Relaxed structures: ScBN2

Films of ScBN2 with (11-20) faces were cut to different thicknesses. Each has the bulk's composition, and bare surfaces. Indices refer to the conventional cell of the ordered crystal (P3m1). The in-plane lattice was held at the bulk's, and all atoms relaxed.

ScBN2 (P3m1), relaxed in HSE06 (VASP):
{"group": "P3m1", "cell": {"a": 3.08, "c": 4.939}, "sites": [["B", "1b", "1/3", "2/3", 0.9786], ["N", "1a", 0, 0, 0.0811], ["N", "1b", "1/3", "2/3", 0.6819], ["Sc", "1a", 0, 0, 0.5085]]}

ScBN2 (P3m1), relaxed in r2SCAN (VASP):
{"group": "P3m1", "cell": {"a": 3.089, "c": 4.957}, "sites": [["B", "1b", "1/3", "2/3", 0.9782], ["N", "1a", 0, 0, 0.0813], ["N", "1b", "1/3", "2/3", 0.6829], ["Sc", "1a", 0, 0, 0.5076]]}

The (11-20) surface of ScBN2 (P3m1), 4.6 Å film, relaxed in HSE06 (VASP):
12
Lattice="4.9399 0 0 0 5.3337 0 0 0 16.0442" pbc="T T F"
N 1.51 0.884 6.337
Sc 2.4 2.65 6.27
N 4.508 2.551 6.728
B 0.189 1.17 6.91
Sc 2.357 0.019 8.022
N 4.564 0.317 8.022
B 0.158 3.082 8.022
N 1.642 3.406 8.022
B 0.189 1.17 9.135
N 4.508 2.551 9.316
N 1.51 0.884 9.707
Sc 2.4 2.65 9.774

The (11-20) surface of ScBN2 (P3m1), 4.6 Å film, relaxed in PBEsol (GPAW):
12
Lattice="4.9637 0 0 0 5.2702 0 0 0 16.0442" pbc="T T F"
N 1.524 0.872 6.342
Sc 2.418 2.641 6.276
N 4.502 2.505 6.741
B 0.196 1.139 6.913
Sc 2.4 0.038 8.022
N 4.603 0.25 8.022
B 0.135 3.097 8.022
N 1.642 3.38 8.022
B 0.196 1.139 9.131
N 4.502 2.505 9.304
N 1.524 0.872 9.702
Sc 2.418 2.641 9.768

The (11-20) surface of ScBN2 (P3m1), 4.6 Å film, relaxed in r2SCAN (VASP):
12
Lattice="4.9574 0 0 0 5.35 0 0 0 16.0442" pbc="T T F"
N 1.514 0.886 6.333
Sc 2.409 2.665 6.261
N 4.522 2.554 6.729
B 0.19 1.17 6.904
Sc 2.376 0.02 8.022
N 4.581 0.316 8.022
B 0.157 3.093 8.022
N 1.642 3.421 8.022
B 0.19 1.17 9.14
N 4.522 2.554 9.315
N 1.514 0.886 9.711
Sc 2.409 2.665 9.783

The (11-20) surface of ScBN2 (P3m1), 6.1 Å film, relaxed in HSE06 (VASP):
16
Lattice="4.9399 0 0 0 5.3337 0 0 0 17.5662" pbc="T T F"
Sc 2.417 2.66 6.237
N 1.473 0.931 6.375
N 4.378 2.489 6.905
B 0.2 1.187 7.05
Sc 2.463 0.012 7.948
N 1.612 3.469 7.894
N 4.585 0.355 8.128
B 0.162 3.122 8.098
N 4.585 3.022 9.438
B 0.162 0.455 9.469
Sc 2.463 2.679 9.618
N 1.612 0.802 9.672
B 0.2 3.854 10.516
N 4.378 5.155 10.661
N 1.473 3.597 11.191
Sc 2.417 5.326 11.33

The (11-20) surface of ScBN2 (P3m1), 6.1 Å film, relaxed in PBEsol (GPAW):
16
Lattice="4.9637 0 0 0 5.2702 0 0 0 17.5662" pbc="T T F"
Sc 2.433 2.656 6.243
N 1.485 0.926 6.364
N 4.378 2.444 6.925
B 0.205 1.152 7.042
Sc 2.484 0.04 7.949
N 1.612 3.445 7.896
N 4.623 0.293 8.108
B 0.152 3.097 8.103
B 0.152 0.462 9.463
N 4.623 2.928 9.458
Sc 2.484 2.675 9.617
N 1.612 0.81 9.67
B 0.205 3.787 10.525
N 4.378 5.079 10.641
N 1.485 3.561 11.202
Sc 2.433 0.021 11.323

The (11-20) surface of ScBN2 (P3m1), 6.1 Å film, relaxed in r2SCAN (VASP):
16
Lattice="4.9574 0 0 0 5.35 0 0 0 17.5662" pbc="T T F"
Sc 2.423 2.674 6.226
N 1.476 0.933 6.369
N 4.396 2.495 6.902
B 0.199 1.187 7.045
Sc 2.476 0.012 7.944
N 1.615 3.48 7.895
N 4.603 0.355 8.125
B 0.163 3.129 8.097
N 4.603 3.03 9.441
B 0.163 0.454 9.469
Sc 2.476 2.687 9.622
N 1.615 0.805 9.671
B 0.199 3.862 10.521
N 4.396 5.17 10.664
N 1.476 3.608 11.197
Sc 2.423 5.349 11.34

The (11-20) surface of ScBN2 (P3m1), 9.1 Å film, relaxed in HSE06 (VASP):
24
Lattice="4.9399 0 0 0 5.3337 0 0 0 20.6104" pbc="T T F"
Sc 2.246 2.575 6.315
N 1.292 0.888 6.589
N 4.252 2.665 7.088
B 0.08 1.323 7.306
N 1.57 3.331 8.02
Sc 2.528 5.126 7.95
B 0.147 3.261 8.287
N 4.426 0.694 8.48
Sc 2.839 2.266 9.425
N 1.735 0.5 9.623
N 4.523 3.444 9.611
B 0.296 0.596 9.719
B 0.296 3.263 10.891
N 4.523 0.777 11
N 1.735 3.167 10.988
Sc 2.839 4.933 11.186
N 4.426 3.36 12.13
B 0.147 0.594 12.323
N 1.57 0.665 12.59
Sc 2.528 2.459 12.66
B 0.08 3.99 13.304
N 4.252 5.332 13.523
N 1.292 3.555 14.022
Sc 2.246 5.241 14.295

The (11-20) surface of ScBN2 (P3m1), 9.1 Å film, relaxed in PBEsol (GPAW):
24
Lattice="4.9637 0 0 0 5.2702 0 0 0 20.6104" pbc="T T F"
Sc 2.251 2.562 6.319
N 1.302 0.874 6.589
N 4.248 2.647 7.1
B 0.082 1.307 7.301
Sc 2.559 5.061 7.939
N 1.565 3.29 8.034
B 0.135 3.236 8.294
N 4.457 0.67 8.475
Sc 2.86 2.238 9.42
N 1.753 0.48 9.618
N 4.543 3.412 9.626
B 0.306 0.573 9.712
B 0.306 3.208 10.898
N 4.543 0.777 10.984
N 1.753 3.115 10.992
Sc 2.86 4.873 11.19
N 4.457 3.305 12.136
B 0.135 0.601 12.317
N 1.565 0.655 12.576
Sc 2.559 2.426 12.671
B 0.082 3.942 13.309
N 4.248 0.012 13.511
N 1.302 3.509 14.021
Sc 2.251 5.197 14.292

The (11-20) surface of ScBN2 (P3m1), 9.1 Å film, relaxed in r2SCAN (VASP):
24
Lattice="4.9574 0 0 0 5.35 0 0 0 20.6104" pbc="T T F"
Sc 2.25 2.592 6.305
N 1.294 0.894 6.586
N 4.265 2.673 7.091
B 0.077 1.323 7.301
Sc 2.542 5.141 7.938
N 1.571 3.346 8.023
B 0.148 3.276 8.29
N 4.446 0.688 8.475
Sc 2.852 2.271 9.419
N 1.742 0.498 9.622
N 4.54 3.453 9.615
B 0.3 0.595 9.715
B 0.3 3.27 10.895
N 4.54 0.778 10.995
N 1.742 3.173 10.989
Sc 2.852 4.946 11.191
N 4.446 3.363 12.135
B 0.148 0.601 12.321
N 1.571 0.671 12.587
Sc 2.542 2.466 12.672
B 0.077 3.998 13.309
N 4.265 5.348 13.519
N 1.294 3.569 14.024
Sc 2.25 5.267 14.306
